Relaxed structures: CdZn2STe2

One point defect at a time was put into CdZn2STe2: Te-on-S antisite; Zn vacancy (next to 4 Te); Cd vacancy. The perfect cell has 24 atoms. Its lattice was held, and the atoms relaxed.

CdZn2STe2 (P3m1), relaxed in r2SCAN:
{"group": "P3m1", "cell": {"a": 4.275, "c": 10.407}, "sites": [["Cd", "1b", "1/3", "2/3", 0.1873], ["S", "1a", 0, 0, 0.2618], ["Te", "1b", "1/3", "2/3", 0.9148], ["Te", "1c", "2/3", "1/3", 0.5736], ["Zn", "1a", 0, 0, 0.4856], ["Zn", "1c", "2/3", "1/3", 0.827]]}

CdZn2STe2 (P3m1), relaxed in PBEsol:
{"group": "P3m1", "cell": {"a": 4.239, "c": 10.324}, "sites": [["Cd", "1b", "1/3", "2/3", 0.1872], ["S", "1a", 0, 0, 0.2612], ["Te", "1b", "1/3", "2/3", 0.9152], ["Te", "1c", "2/3", "1/3", 0.5738], ["Zn", "1a", 0, 0, 0.4854], ["Zn", "1c", "2/3", "1/3", 0.8272]]}

CdZn2STe2 (P3m1), relaxed in r2SCAN+D3(BJ)-ATM:
{"group": "P3m1", "cell": {"a": 4.256, "c": 10.359}, "sites": [["Cd", "1b", "1/3", "2/3", 0.8127], ["S", "1a", 0, 0, 0.7384], ["Te", "1b", "1/3", "2/3", 0.0851], ["Te", "1c", "2/3", "1/3", 0.4264], ["Zn", "1a", 0, 0, 0.5144], ["Zn", "1c", "2/3", "1/3", 0.173]]}

A neutral Te-on-S antisite in CdZn2STe2 (P3m1), 24-atom cell, relaxed in r2SCAN:
{"group": "P3m1", "cell": {"a": 8.55, "c": 10.407}, "sites": [["Cd", "1c", "2/3", "1/3", 0.8106], ["Cd", "3d", 0.1777, 0.3554, 0.8214], ["S", "3d", 0.5008, 0.0017, 0.7376], ["Te", "1a", 0, 0, 0.7386], ["Te", "1b", "1/3", "2/3", 0.4327], ["Te", "1c", "2/3", "1/3", 0.0796], ["Te", "3d", 0.1687, 0.3374, 0.091], ["Te", "3d", 0.3389, 0.1694, 0.4212], ["Zn", "1a", 0, 0, 0.4899], ["Zn", "1b", "1/3", "2/3", 0.1826], ["Zn", "3d", 0.3367, 0.1684, 0.1695], ["Zn", "3d", 0.5002, 0.0003, 0.5147]]}

A neutral Te-on-S antisite in CdZn2STe2 (P3m1), 24-atom cell, relaxed in PBEsol:
{"group": "P3m1", "cell": {"a": 8.478, "c": 10.324}, "sites": [["Cd", "1c", "2/3", "1/3", 0.8108], ["Cd", "3d", 0.1776, 0.3553, 0.8215], ["S", "3d", 0.5009, 0.0018, 0.7383], ["Te", "1a", 0, 0, 0.7383], ["Te", "1b", "1/3", "2/3", 0.4328], ["Te", "1c", "2/3", "1/3", 0.0793], ["Te", "3d", 0.1687, 0.3375, 0.0906], ["Te", "3d", 0.3393, 0.1696, 0.421], ["Zn", "1a", 0, 0, 0.4892], ["Zn", "1b", "1/3", "2/3", 0.1826], ["Zn", "3d", 0.3367, 0.1684, 0.1691], ["Zn", "3d", 0.5002, 0.0004, 0.5151]]}

A neutral Te-on-S antisite in CdZn2STe2 (P3m1), 24-atom cell, relaxed in r2SCAN+D3(BJ)-ATM:
{"group": "P3m1", "cell": {"a": 8.513, "c": 10.359}, "sites": [["Cd", "1c", "2/3", "1/3", 0.8104], ["Cd", "3d", 0.1778, 0.3557, 0.8216], ["S", "3d", 0.5009, 0.0018, 0.7376], ["Te", "1a", 0, 0, 0.7388], ["Te", "1b", "1/3", "2/3", 0.4331], ["Te", "1c", "2/3", "1/3", 0.0794], ["Te", "3d", 0.1688, 0.3375, 0.091], ["Te", "3d", 0.3389, 0.1695, 0.4211], ["Zn", "1a", 0, 0, 0.4898], ["Zn", "1b", "1/3", "2/3", 0.183], ["Zn", "3d", 0.3367, 0.1684, 0.1693], ["Zn", "3d", 0.5003, 0.0006, 0.5146]]}

A neutral Zn vacancy (next to 4 Te) in CdZn2STe2 (P3m1), 24-atom cell, relaxed in r2SCAN:
{"group": "P3m1", "cell": {"a": 8.55, "c": 10.407}, "sites": [["Cd", "1c", "2/3", "1/3", 0.8106], ["Cd", "3d", 0.1657, 0.3314, 0.8178], ["S", "1a", 0, 0, 0.7371], ["S", "3d", 0.0013, 0.5006, 0.7388], ["Te", "1b", "1/3", "2/3", 0.4059], ["Te", "1c", "2/3", "1/3", 0.0854], ["Te", "3d", 0.1734, 0.3467, 0.089], ["Te", "3d", 0.3356, 0.1678, 0.4256], ["Zn", "1a", 0, 0, 0.5137], ["Zn", "3d", 0.0145, 0.5072, 0.5159], ["Zn", "3d", 0.3272, 0.1636, 0.171]]}

A neutral Zn vacancy (next to 4 Te) in CdZn2STe2 (P3m1), 24-atom cell, relaxed in PBEsol:
{"group": "P3m1", "cell": {"a": 8.478, "c": 10.324}, "sites": [["Cd", "1b", "1/3", "2/3", 0.81], ["Cd", "3d", 0.3345, 0.1673, 0.8202], ["S", "1c", "2/3", "1/3", 0.7399], ["S", "3d", 0.1657, 0.3313, 0.7385], ["Te", "1a", 0, 0, 0.3999], ["Te", "1b", "1/3", "2/3", 0.0847], ["Te", "3d", 0.0022, 0.5011, 0.4246], ["Te", "3d", 0.3114, 0.1557, 0.0915], ["Zn", "1c", "2/3", "1/3", 0.5157], ["Zn", "3d", 0.159, 0.318, 0.515], ["Zn", "3d", 0.5041, 0.0082, 0.1692]]}

A neutral Zn vacancy (next to 4 Te) in CdZn2STe2 (P3m1), 24-atom cell, relaxed in r2SCAN+D3(BJ)-ATM:
{"group": "P3m1", "cell": {"a": 8.513, "c": 10.359}, "sites": [["Cd", "1b", "1/3", "2/3", 0.81], ["Cd", "3d", 0.3351, 0.1675, 0.8187], ["S", "1c", "2/3", "1/3", 0.7381], ["S", "3d", 0.1658, 0.3316, 0.7385], ["Te", "1a", 0, 0, 0.4037], ["Te", "1b", "1/3", "2/3", 0.085], ["Te", "3d", 0.0023, 0.5011, 0.4255], ["Te", "3d", 0.3171, 0.1586, 0.0901], ["Zn", "1c", "2/3", "1/3", 0.5143], ["Zn", "3d", 0.1593, 0.3186, 0.5153], ["Zn", "3d", 0.5033, 0.0067, 0.1706]]}

A neutral Cd vacancy in CdZn2STe2 (P3m1), 24-atom cell, relaxed in r2SCAN:
{"group": "P3m1", "cell": {"a": 8.55, "c": 10.407}, "sites": [["Cd", "3d", 0.5055, 0.011, 0.803], ["S", "1b", "1/3", "2/3", 0.7407], ["S", "3d", 0.3283, 0.1641, 0.7431], ["Te", "1a", 0, 0, 0.0646], ["Te", "1c", "2/3", "1/3", 0.4246], ["Te", "3d", 0.0023, 0.5012, 0.0837], ["Te", "3d", 0.166, 0.3319, 0.4254], ["Zn", "1b", "1/3", "2/3", 0.5205], ["Zn", "1c", "2/3", "1/3", 0.1718], ["Zn", "3d", 0.1603, 0.3205, 0.172], ["Zn", "3d", 0.3335, 0.1667, 0.5279]]}

A neutral Cd vacancy in CdZn2STe2 (P3m1), 24-atom cell, relaxed in PBEsol:
{"group": "P3m1", "cell": {"a": 8.478, "c": 10.324}, "sites": [["Cd", "3d", 0.5059, 0.0118, 0.8031], ["S", "1b", "1/3", "2/3", 0.7416], ["S", "3d", 0.3257, 0.1628, 0.7451], ["Te", "1a", 0, 0, 0.0595], ["Te", "1c", "2/3", "1/3", 0.4249], ["Te", "3d", 0.0027, 0.5014, 0.083], ["Te", "3d", 0.1657, 0.3313, 0.425], ["Zn", "1b", "1/3", "2/3", 0.5204], ["Zn", "1c", "2/3", "1/3", 0.1715], ["Zn", "3d", 0.1594, 0.3188, 0.1715], ["Zn", "3d", 0.3339, 0.1669, 0.5286]]}

A neutral Cd vacancy in CdZn2STe2 (P3m1), 24-atom cell, relaxed in r2SCAN+D3(BJ)-ATM:
{"group": "P3m1", "cell": {"a": 8.513, "c": 10.359}, "sites": [["Cd", "3d", 0.5057, 0.0114, 0.8029], ["S", "1b", "1/3", "2/3", 0.7406], ["S", "3d", 0.3255, 0.1627, 0.7445], ["Te", "1a", 0, 0, 0.0611], ["Te", "1c", "2/3", "1/3", 0.4258], ["Te", "3d", 0.0022, 0.5011, 0.0836], ["Te", "3d", 0.1657, 0.3314, 0.4249], ["Zn", "1b", "1/3", "2/3", 0.5198], ["Zn", "1c", "2/3", "1/3", 0.1726], ["Zn", "3d", 0.1597, 0.3194, 0.1713], ["Zn", "3d", 0.3328, 0.1664, 0.5286]]}
